Relaxed structures: La2AgCu3Al4

In La2AgCu3Al4, one Ag atom in 4 was replaced by Pt or Au. All runs used one cell of 40 atoms, in which the atoms and the lattice relaxed.

La2AgCu3Al4 (P-4m2), relaxed in r2SCAN:
{"group": "P-4m2", "cell": {"a": 4.305, "c": 10.429}, "sites": [["Ag", "1b", 0.5, 0.5, 0], ["Al", "1c", 0.5, 0.5, 0.5], ["Al", "1d", 0, 0, 0.5], ["Al", "2g", 0, 0.5, 0.865], ["Cu", "1a", 0, 0, 0], ["Cu", "2g", 0, 0.5, 0.6261], ["La", "2g", 0, 0.5, 0.2538]]}

La2AgCu3Al4 (P-4m2), relaxed in PBEsol:
{"group": "P-4m2", "cell": {"a": 4.273, "c": 10.307}, "sites": [["Ag", "1b", 0.5, 0.5, 0], ["Al", "1c", 0.5, 0.5, 0.5], ["Al", "1d", 0, 0, 0.5], ["Al", "2g", 0, 0.5, 0.8636], ["Cu", "1a", 0, 0, 0], ["Cu", "2g", 0, 0.5, 0.6259], ["La", "2g", 0, 0.5, 0.2533]]}

La2AgCu3Al4 (P-4m2), relaxed in HISS:
{"group": "P-4m2", "cell": {"a": 4.324, "c": 10.469}, "sites": [["Ag", "1b", 0.5, 0.5, 0], ["Al", "1c", 0.5, 0.5, 0.5], ["Al", "1d", 0, 0, 0.5], ["Al", "2g", 0, 0.5, 0.8636], ["Cu", "1a", 0, 0, 0], ["Cu", "2g", 0, 0.5, 0.6246], ["La", "2g", 0, 0.5, 0.2535]]}

La2AgCu3Al4 (P-4m2), relaxed in HSE06:
{"group": "P-4m2", "cell": {"a": 4.324, "c": 10.473}, "sites": [["Ag", "1b", 0.5, 0.5, 0], ["Al", "1c", 0.5, 0.5, 0.5], ["Al", "1d", 0, 0, 0.5], ["Al", "2g", 0, 0.5, 0.8634], ["Cu", "1a", 0, 0, 0], ["Cu", "2g", 0, 0.5, 0.625], ["La", "2g", 0, 0.5, 0.2534]]}

Pt substituting for Ag in La2AgCu3Al4 (P-4m2), 1 in 4, relaxed in r2SCAN:
{"group": "I-4m2", "cell": {"a": 8.603, "c": 20.786}, "sites": [["Ag", "2b", 0, 0, 0.5], ["Ag", "4f", 0, 0.5, 0.0004], ["Al", "2c", 0, 0.5, 0.25], ["Al", "2d", 0, 0.5, 0.75], ["Al", "4e", 0, 0, 0.2499], ["Al", "8h", 0.2493, 0.2507, 0.25], ["Al", "8i", 0, 0.2406, 0.0647], ["Al", "8i", 0, 0.2487, 0.5677], ["Cu", "8g", 0.2496, 0.2496, 0], ["Cu", "8i", 0, 0.2493, 0.6872], ["Cu", "8i", 0, 0.25, 0.1859], ["La", "8i", 0, 0.2498, 0.8737], ["La", "8i", 0, 0.2528, 0.3737], ["Pt", "2a", 0, 0, 0]]}

Pt substituting for Ag in La2AgCu3Al4 (P-4m2), 1 in 4, relaxed in PBEsol:
{"group": "I-4m2", "cell": {"a": 8.545, "c": 20.515}, "sites": [["Ag", "2b", 0, 0, 0.5], ["Ag", "4f", 0, 0.5, 0.0006], ["Al", "2c", 0, 0.5, 0.25], ["Al", "2d", 0, 0.5, 0.75], ["Al", "4e", 0, 0, 0.25], ["Al", "8h", 0.2496, 0.2504, 0.25], ["Al", "8i", 0, 0.2422, 0.066], ["Al", "8i", 0, 0.2492, 0.5681], ["Cu", "8g", 0.2492, 0.2492, 0], ["Cu", "8i", 0, 0.2496, 0.6872], ["Cu", "8i", 0, 0.2501, 0.1863], ["La", "8i", 0, 0.2492, 0.8743], ["La", "8i", 0, 0.2523, 0.3739], ["Pt", "2a", 0, 0, 0]]}

Pt substituting for Ag in La2AgCu3Al4 (P-4m2), 1 in 4, relaxed in HSE06:
{"group": "I-4m2", "cell": {"a": 8.649, "c": 20.824}, "sites": [["Ag", "2b", 0, 0, 0.5], ["Ag", "4f", 0, 0.5, 0.0006], ["Al", "2c", 0, 0.5, 0.25], ["Al", "2d", 0, 0.5, 0.75], ["Al", "4e", 0, 0, 0.2498], ["Al", "8h", 0.249, 0.251, 0.25], ["Al", "8i", 0, 0.2383, 0.0648], ["Al", "8i", 0, 0.2483, 0.5682], ["Cu", "8g", 0.2492, 0.2492, 0], ["Cu", "8i", 0, 0.2493, 0.6877], ["Cu", "8i", 0, 0.2502, 0.1861], ["La", "8i", 0, 0.2503, 0.874], ["La", "8i", 0, 0.2533, 0.3741], ["Pt", "2a", 0, 0, 0]]}

Au substituting for Ag in La2AgCu3Al4 (P-4m2), 1 in 4, relaxed in r2SCAN:
{"group": "I-4m2", "cell": {"a": 8.612, "c": 20.823}, "sites": [["Ag", "2b", 0, 0, 0.5], ["Ag", "4f", 0, 0.5, 0], ["Al", "2c", 0, 0.5, 0.25], ["Al", "2d", 0, 0.5, 0.75], ["Al", "4e", 0, 0, 0.2498], ["Al", "8h", 0.2497, 0.2503, 0.25], ["Al", "8i", 0, 0.2466, 0.0664], ["Al", "8i", 0, 0.2495, 0.568], ["Au", "2a", 0, 0, 0], ["Cu", "8g", 0.2486, 0.2486, 0.5], ["Cu", "8i", 0, 0.2497, 0.6873], ["Cu", "8i", 0, 0.25, 0.1865], ["La", "8i", 0, 0.2497, 0.8735], ["La", "8i", 0, 0.2513, 0.3732]]}

Au substituting for Ag in La2AgCu3Al4 (P-4m2), 1 in 4, relaxed in PBEsol:
{"group": "I-4m2", "cell": {"a": 8.546, "c": 20.588}, "sites": [["Ag", "2b", 0, 0, 0.5], ["Ag", "4f", 0, 0.5, 0.0001], ["Al", "2c", 0, 0.5, 0.25], ["Al", "2d", 0, 0.5, 0.75], ["Al", "4e", 0, 0, 0.2499], ["Al", "8h", 0.2498, 0.2502, 0.25], ["Al", "8i", 0, 0.2475, 0.0675], ["Al", "8i", 0, 0.2499, 0.5685], ["Au", "2a", 0, 0, 0], ["Cu", "8g", 0.249, 0.249, 0.5], ["Cu", "8i", 0, 0.2498, 0.6873], ["Cu", "8i", 0, 0.2501, 0.1867], ["La", "8i", 0, 0.2495, 0.8737], ["La", "8i", 0, 0.251, 0.3734]]}

Au substituting for Ag in La2AgCu3Al4 (P-4m2), 1 in 4, relaxed in HISS:
{"group": "I-4m2", "cell": {"a": 8.652, "c": 20.873}, "sites": [["Ag", "2b", 0, 0, 0.5], ["Ag", "4f", 0, 0.5, 0.0003], ["Al", "2c", 0, 0.5, 0.25], ["Al", "2d", 0, 0.5, 0.75], ["Al", "4e", 0, 0, 0.2497], ["Al", "8h", 0.2495, 0.2505, 0.25], ["Al", "8i", 0, 0.2449, 0.0666], ["Al", "8i", 0, 0.2494, 0.5685], ["Au", "2a", 0, 0, 0], ["Cu", "8g", 0.2496, 0.2496, 0.5], ["Cu", "8i", 0, 0.2496, 0.688], ["Cu", "8i", 0, 0.2501, 0.187], ["La", "8i", 0, 0.2499, 0.8738], ["La", "8i", 0, 0.2519, 0.3734]]}

Au substituting for Ag in La2AgCu3Al4 (P-4m2), 1 in 4, relaxed in HSE06:
{"group": "I-4m2", "cell": {"a": 8.653, "c": 20.884}, "sites": [["Ag", "2b", 0, 0, 0.5], ["Ag", "4f", 0, 0.5, 0.0002], ["Al", "2c", 0, 0.5, 0.25], ["Al", "2d", 0, 0.5, 0.75], ["Al", "4e", 0, 0, 0.2498], ["Al", "8h", 0.2496, 0.2504, 0.25], ["Al", "8i", 0, 0.2456, 0.0669], ["Al", "8i", 0, 0.2495, 0.5686], ["Au", "2a", 0, 0, 0], ["Cu", "8g", 0.2492, 0.2492, 0.5], ["Cu", "8i", 0, 0.2497, 0.6878], ["Cu", "8i", 0, 0.2501, 0.1869], ["La", "8i", 0, 0.2498, 0.8739], ["La", "8i", 0, 0.2517, 0.3734]]}
